Magnetic moments of DyAgCrO4 (P4/nmm)

The starting structure is that of NaPrTiO4 (P4/nmm), with Pr replaced by Dy, Ti replaced by Cr, and Na replaced by Ag.

VASP relaxed the atoms and the lattice in PBE+U, with PBE PAW potentials (O, Cr_pv, Ag, Dy_3), a 520 eV cutoff, Gaussian smearing of 0.05 eV, U = 3.7 eV on Cr d and 6×6×2 k-points along the computed cell's own vectors. r2SCAN was run once at that geometry, with no U, from the same starting spins. Its potential for Cr has the 3p shell in the core. The spins are collinear and spin–orbit coupling is left out, so no moment has an orbital part. An atom's moment is the part within a sphere round it, so the atoms' moments needn't add up to the cell's. In a test, such moments on V to Ni lay typically 0.2 to 0.4 μB from measured ordered moments. In a test, a search of spin orders like the one below ended with antiparallel spins for three in four known antiferromagnets, and with parallel ones for seven in eight ferromagnets.

Computing times, on virtual CPUs of a shared Intel Xeon server
Method | k-points | Work | Runs | Total CPU time
PBE+U (VASP) | 6×6×2 | 1 cell of 14 atoms, relaxed | 12 | 4.7 h
r2SCAN (VASP) | 6×6×2 | 1 cell of 14 atoms, fixed geometry | 1 | 23 min
A total includes any relaxation, mostly from another method's geometry, and further runs for band edges, spin states, other properties or references, whose cells and meshes can differ.

A machine-learned potential finds that the relaxed structure, once disturbed, distorts and gains about 19 meV per atom or more. The 4f electrons of Dy are frozen in the core, as in Dy³⁺, so no computed moment includes theirs. By Hund's rules the free ion has 10 μB, from spin and orbit together, and a crystal's field can lower that. In a metal, r2SCAN tends to overstate moments. The PBE+U formation energy is against the pure elements, each relaxed by the same method but with no U on Cr. It includes the fitted corrections of Wang et al. (2021) that the Materials Project uses: −0.687 eV for each O and −1.999 eV for each Cr. In a test on known compounds, such values lay typically 0.05 eV per atom from measured enthalpies, and over 0.18 in one case of ten. It doesn't show whether the crystal is stable against other compounds.

Property | Method and value
Net spin moment of the 14-atom cell, without the 4f electrons of Dy | PBE+U gives 4.00 μB, r2SCAN gives 4.00 μB
Formation energy | PBE+U gives −2.253 eV/atom
Volume | PBE+U gives 12.51 Å³ per atom

In PBE+U the state given has parallel spins, and no gap or one of under 0.1 eV. Its spins started with sizes of 4 μB on Cr. The crystal was first relaxed from a start with parallel spins, and two other patterns of signs were then tried at that geometry. The first state is the one given. The nearest other had antiparallel spins that cancel, and lay 1 meV per atom of Cr above it. So small a difference leaves the true order open. The relaxation kept the symmetry of the atoms and their starting spins. Any distortions of under 0.02 Å were then averaged out.

The crystal is tetragonal (P4/nmm). Its 14-atom cell in POSCAR format:
DyAgCrO4
1.0
3.6098 0 0
0 3.6098 0
0 0 13.4456
O Cr Ag Dy
8 2 2 2
Direct
0 0 0.7841
0.5 0.5 0.7841
0.5 0.5 0.2159
0 0 0.2159
0 0.5 0.9353
0.5 0 0.0647
0 0.5 0.6066
0.5 0 0.3934
0 0.5 0.7401
0.5 0 0.2599
0 0.5 0.4247
0.5 0 0.5753
0 0.5 0.102
0.5 0 0.898

Spin moments in μB, without the 4f electrons of Dy, in the same order of atoms:
PBE+U: −0.09 −0.09 −0.09 −0.09 −0.04 −0.04 −0.17 −0.17 2.36 2.36 −0.02 −0.02 0.02 0.02
r2SCAN: −0.04 −0.04 −0.04 −0.04 −0.02 −0.02 −0.11 −0.11 2.14 2.14 −0.01 −0.01 0.03 0.03